Relaxed structures: Sb

In pure Sb, one Sb atom in 54 was replaced by Zr or Hf. All runs used one cell of 54 atoms, in which the atoms and the lattice relaxed.

Sb (R-3m), relaxed in N12 (VASP):
{"group": "R-3m", "cell": {"a": 4.298, "c": 11.37}, "sites": [["Sb", "6c", 0, 0, 0.2326]]}

Zr substituting for Sb in Sb (R-3m), 1 in 54, relaxed in r2SCAN (our DFT code):
{"group": "R3m", "cell": {"a": 13.039, "c": 34.356}, "sites": [["Sb", "3a", 0, 0, 0.0778], ["Sb", "3a", 0, 0, 0.2571], ["Sb", "3a", 0, 0, 0.4119], ["Sb", "3a", 0, 0, 0.5904], ["Sb", "3a", 0, 0, 0.7437], ["Sb", "9b", 0.102, 0.551, 0.5245], ["Sb", "9b", 0.1095, 0.5547, 0.7002], ["Sb", "9b", 0.1099, 0.5549, 0.3671], ["Sb", "9b", 0.1104, 0.2207, 0.5233], ["Sb", "9b", 0.1107, 0.2214, 0.3678], ["Sb", "9b", 0.111, 0.5555, 0.8564], ["Sb", "9b", 0.1951, 0.0976, 0.9587], ["Sb", "9b", 0.2128, 0.1064, 0.1441], ["Sb", "9b", 0.2207, 0.1104, 0.8149], ["Sb", "9b", 0.2218, 0.4435, 0.9671], ["Sb", "9b", 0.2222, 0.1111, 0.634], ["Sb", "9b", 0.2222, 0.4444, 0.1457], ["Sb", "18c", 0, 0.3332, 0.4111], ["Sb", "18c", 0.0012, 0.3334, 0.5905], ["Zr", "3a", 0, 0, 0.8981]]}

Zr substituting for Sb in Sb (R-3m), 1 in 54, relaxed in PBEsol (our DFT code):
{"group": "R3m", "cell": {"a": 12.986, "c": 32.702}, "sites": [["Sb", "3a", 0, 0, 0.2559], ["Sb", "3a", 0, 0, 0.4114], ["Sb", "3a", 0, 0, 0.5863], ["Sb", "3a", 0, 0, 0.7448], ["Sb", "3a", 0, 0, 0.9222], ["Sb", "9b", 0.0953, 0.1905, 0.0406], ["Sb", "9b", 0.1055, 0.2111, 0.8577], ["Sb", "9b", 0.1087, 0.2174, 0.1865], ["Sb", "9b", 0.1107, 0.2213, 0.3642], ["Sb", "9b", 0.1109, 0.2218, 0.6979], ["Sb", "9b", 0.1111, 0.5555, 0.1889], ["Sb", "9b", 0.215, 0.4299, 0.8072], ["Sb", "9b", 0.2203, 0.4406, 0.9681], ["Sb", "9b", 0.2212, 0.4424, 0.6353], ["Sb", "9b", 0.2214, 0.1107, 0.6334], ["Sb", "9b", 0.2217, 0.4434, 0.4748], ["Sb", "9b", 0.222, 0.4441, 0.142], ["Sb", "18c", 0, 0.3327, 0.9204], ["Sb", "18c", 0.0018, 0.3338, 0.0769], ["Zr", "3a", 0, 0, 0.1058]]}

Zr substituting for Sb in Sb (R-3m), 1 in 54, relaxed in N12 (VASP):
{"group": "R3m", "cell": {"a": 12.896, "c": 33.625}, "sites": [["Sb", "3a", 0, 0, 0.0762], ["Sb", "3a", 0, 0, 0.2565], ["Sb", "3a", 0, 0, 0.4128], ["Sb", "3a", 0, 0, 0.5897], ["Sb", "3a", 0, 0, 0.7439], ["Sb", "9b", 0.0895, 0.5448, 0.5283], ["Sb", "9b", 0.108, 0.554, 0.6986], ["Sb", "9b", 0.1089, 0.5544, 0.3665], ["Sb", "9b", 0.1094, 0.5547, 0.1907], ["Sb", "9b", 0.1105, 0.221, 0.3677], ["Sb", "9b", 0.1106, 0.5553, 0.8575], ["Sb", "9b", 0.185, 0.0925, 0.9545], ["Sb", "9b", 0.2087, 0.1044, 0.1435], ["Sb", "9b", 0.2103, 0.1051, 0.818], ["Sb", "9b", 0.2204, 0.1102, 0.6351], ["Sb", "9b", 0.2218, 0.4435, 0.9673], ["Sb", "9b", 0.2222, 0.1111, 0.4791], ["Sb", "18c", 0.0005, 0.3347, 0.7449], ["Sb", "18c", 0.0011, 0.3357, 0.257], ["Zr", "3a", 0, 0, 0.8896]]}

Zr substituting for Sb in Sb (R-3m), 1 in 54, relaxed in r2SCAN+D3(BJ) (our DFT code):
{"group": "R3m", "cell": {"a": 12.984, "c": 33.517}, "sites": [["Sb", "3a", 0, 0, 0.256], ["Sb", "3a", 0, 0, 0.4103], ["Sb", "3a", 0, 0, 0.5875], ["Sb", "3a", 0, 0, 0.7437], ["Sb", "3a", 0, 0, 0.9219], ["Sb", "9b", 0.0976, 0.1953, 0.0402], ["Sb", "9b", 0.1063, 0.2126, 0.8568], ["Sb", "9b", 0.1101, 0.2203, 0.1861], ["Sb", "9b", 0.1108, 0.5554, 0.3655], ["Sb", "9b", 0.111, 0.222, 0.3654], ["Sb", "9b", 0.1111, 0.2222, 0.5215], ["Sb", "9b", 0.2171, 0.4342, 0.8085], ["Sb", "9b", 0.2211, 0.4423, 0.9669], ["Sb", "9b", 0.2213, 0.1107, 0.4762], ["Sb", "9b", 0.2214, 0.4428, 0.6339], ["Sb", "9b", 0.2214, 0.1107, 0.6328], ["Sb", "9b", 0.2221, 0.4442, 0.4762], ["Sb", "18c", 0.0002, 0.3334, 0.5882], ["Sb", "18c", 0.0012, 0.3334, 0.0765], ["Zr", "3a", 0, 0, 0.1023]]}

Hf substituting for Sb in Sb (R-3m), 1 in 54, relaxed in r2SCAN (our DFT code):
{"group": "R3m", "cell": {"a": 13.025, "c": 34.468}, "sites": [["Hf", "3a", 0, 0, 0.0997], ["Sb", "3a", 0, 0, 0.2564], ["Sb", "3a", 0, 0, 0.4096], ["Sb", "3a", 0, 0, 0.5883], ["Sb", "3a", 0, 0, 0.7428], ["Sb", "3a", 0, 0, 0.9219], ["Sb", "9b", 0.0978, 0.1957, 0.041], ["Sb", "9b", 0.107, 0.214, 0.8555], ["Sb", "9b", 0.11, 0.555, 0.3663], ["Sb", "9b", 0.1108, 0.2216, 0.1858], ["Sb", "9b", 0.1111, 0.5555, 0.1877], ["Sb", "9b", 0.1111, 0.5555, 0.0328], ["Sb", "9b", 0.2198, 0.4396, 0.8091], ["Sb", "9b", 0.2208, 0.1104, 0.477], ["Sb", "9b", 0.2215, 0.4431, 0.6329], ["Sb", "9b", 0.2216, 0.1108, 0.6322], ["Sb", "9b", 0.2217, 0.4434, 0.9663], ["Sb", "9b", 0.2221, 0.1111, 0.8103], ["Sb", "18c", 0, 0.3334, 0.9223], ["Sb", "18c", 0.0004, 0.3347, 0.7429]]}

Hf substituting for Sb in Sb (R-3m), 1 in 54, relaxed in PBEsol (our DFT code):
{"group": "R3m", "cell": {"a": 12.975, "c": 32.763}, "sites": [["Hf", "3a", 0, 0, 0.8964], ["Sb", "3a", 0, 0, 0.0782], ["Sb", "3a", 0, 0, 0.2552], ["Sb", "3a", 0, 0, 0.4137], ["Sb", "3a", 0, 0, 0.5885], ["Sb", "3a", 0, 0, 0.744], ["Sb", "9b", 0.0999, 0.5499, 0.5259], ["Sb", "9b", 0.1074, 0.5537, 0.3652], ["Sb", "9b", 0.1092, 0.5546, 0.6981], ["Sb", "9b", 0.1104, 0.5552, 0.8585], ["Sb", "9b", 0.1107, 0.2215, 0.3666], ["Sb", "9b", 0.1108, 0.5554, 0.1912], ["Sb", "9b", 0.1911, 0.0956, 0.9599], ["Sb", "9b", 0.212, 0.106, 0.1424], ["Sb", "9b", 0.2182, 0.1091, 0.8129], ["Sb", "9b", 0.2214, 0.1107, 0.6357], ["Sb", "9b", 0.222, 0.111, 0.3021], ["Sb", "9b", 0.2222, 0.4444, 0.1444], ["Sb", "18c", 0, 0.3327, 0.0795], ["Sb", "18c", 0.0003, 0.3351, 0.2563]]}

Hf substituting for Sb in Sb (R-3m), 1 in 54, relaxed in N12 (VASP):
{"group": "R3m", "cell": {"a": 12.89, "c": 33.657}, "sites": [["Hf", "3a", 0, 0, 0.8904], ["Sb", "3a", 0, 0, 0.0764], ["Sb", "3a", 0, 0, 0.2566], ["Sb", "3a", 0, 0, 0.4128], ["Sb", "3a", 0, 0, 0.5897], ["Sb", "3a", 0, 0, 0.7439], ["Sb", "9b", 0.0917, 0.5459, 0.5283], ["Sb", "9b", 0.1081, 0.554, 0.6987], ["Sb", "9b", 0.1088, 0.5544, 0.3666], ["Sb", "9b", 0.1094, 0.5547, 0.1907], ["Sb", "9b", 0.1105, 0.2211, 0.3677], ["Sb", "9b", 0.1109, 0.5554, 0.8574], ["Sb", "9b", 0.1843, 0.0922, 0.954], ["Sb", "9b", 0.2092, 0.1046, 0.1435], ["Sb", "9b", 0.2105, 0.1053, 0.8178], ["Sb", "9b", 0.2205, 0.1103, 0.6351], ["Sb", "9b", 0.2217, 0.4434, 0.9673], ["Sb", "9b", 0.2222, 0.4444, 0.1458], ["Sb", "18c", 0.0005, 0.3348, 0.745], ["Sb", "18c", 0.0011, 0.3321, 0.5903]]}

Hf substituting for Sb in Sb (R-3m), 1 in 54, relaxed in r2SCAN+D3(BJ) (our DFT code):
{"group": "R3m", "cell": {"a": 12.973, "c": 33.595}, "sites": [["Hf", "3a", 0, 0, 0.1001], ["Sb", "3a", 0, 0, 0.2561], ["Sb", "3a", 0, 0, 0.4104], ["Sb", "3a", 0, 0, 0.5876], ["Sb", "3a", 0, 0, 0.7436], ["Sb", "3a", 0, 0, 0.9215], ["Sb", "9b", 0.0979, 0.1958, 0.0399], ["Sb", "9b", 0.1068, 0.2136, 0.8565], ["Sb", "9b", 0.1105, 0.2211, 0.1867], ["Sb", "9b", 0.1106, 0.5553, 0.3655], ["Sb", "9b", 0.111, 0.222, 0.3655], ["Sb", "9b", 0.1111, 0.5556, 0.1882], ["Sb", "9b", 0.2191, 0.4382, 0.8087], ["Sb", "9b", 0.2213, 0.4425, 0.967], ["Sb", "9b", 0.2213, 0.1106, 0.4764], ["Sb", "9b", 0.2215, 0.443, 0.6338], ["Sb", "9b", 0.2216, 0.1108, 0.6328], ["Sb", "9b", 0.2222, 0.4444, 0.4763], ["Sb", "18c", 0, 0.3332, 0.9216], ["Sb", "18c", 0.0002, 0.3347, 0.7432]]}
